Crystal record: Al7P4Sb2As (P1)

Al7P4Sb2As was derived from Al7P4Sb3 (R3; itself made from AlP by substitution) by replacing 33.3% of the Sb by As in an ordered pattern.

Structure relaxed by r2SCAN in the program VASP. Also run on that structure: the hybrid HSE06 (VASP). Relaxed separately: PBEsol (VASP).

Computing times, on virtual CPUs of a shared Intel Xeon server
Method | k-points | One run
r2SCAN (VASP) | 4×4×4 | 4.2 min on 2 CPUs
PBEsol (VASP) | 4×4×4 | 2.1 min on 1 CPU
revTPSS (VASP) | 4×4×4 | 3.6 min on 2 CPUs
HSE06 (VASP) | 2×2×2 | 2.7 min on 2 CPUs
RS-DDH (VASP) | 2×2×2 | 2.5 min on 2 CPUs
One run is the wall time to compute the 14-atom cell from scratch, at fixed geometry with those k-points, plus any analysis of its bands, orbitals and charges, which differs between methods. One run of RS-DDH (VASP) leaves out the run for its permittivity.

Spin-orbit coupling is left out of the properties listed below, though the crystal holds Sb. The formation energy's elemental references include orthorhombic P.

The crystal is triclinic (P1). Its primitive cell in fractional coordinates:
a, b, c = 6.976, 6.965, 6.978 Å; α, β, γ = 99.59°, 99.6°, 99.52°
Al 0.9931 0.9962 0.995
Al 0.7148 0.4318 0.8827
Al 0.4267 0.8653 0.7379
Al 0.1644 0.271 0.5655
Al 0.8906 0.7382 0.4286
Al 0.5521 0.1502 0.2587
Al 0.2592 0.5491 0.131
P 0.9649 0.684 0.1052
P 0.681 0.1087 0.9648
P 0.1181 0.9714 0.6902
P 0.2352 0.2391 0.2368
As 0.392 0.5315 0.8254
Sb 0.8272 0.3952 0.5375
Sb 0.5307 0.8185 0.3907

At 0 K, PBEsol finds no imaginary vibration at the zone centre. Its r2SCAN energy of mixing from Al7P4Sb3 and Al7P4As3 in the R3 structure is +6 meV/atom.

Property | r2SCAN | HSE06 | PBEsol
Band gap (eV) | 1.56 | 1.89 | 1.14
Formation energy (eV/atom) | −0.552 | n/a | −0.391
Volume per atom (Å³) | 23.08 | n/a | 23.00
Mean static permittivity | n/a | n/a | 11.9
Bulk modulus (GPa) | 77 | n/a | 73

In r2SCAN the gap is indirect; the valence edge is mainly Sb p and P p.